Relaxed structures: CsFe2As2

In CsFe2As2, one As atom in 10 was replaced by Al, Si or Zn. All runs used one cell of 25 atoms, in which the atoms and the lattice relaxed.

Si substituting for As in CsFe2As2 (I4/mmm), 1 in 10, spin-polarized, relaxed in PBEsol (VASP) (doubtful):
{"group": "I4", "cell": {"a": 8.31, "c": 15.165}, "sites": [["As", "2a", 0, 0, 0.2574], ["As", "8c", 0.0971, 0.6986, 0.4418], ["As", "8c", 0.0984, 0.6959, 0.759], ["Cs", "2a", 0, 0, 0.6016], ["Cs", "8c", 0.1009, 0.7007, 0.0999], ["Fe", "4b", 0, 0.5, 0.3509], ["Fe", "8c", 0.1007, 0.1975, 0.3501], ["Fe", "8c", 0.1026, 0.1999, 0.8504], ["Si", "2a", 0, 0, 0.934]]}
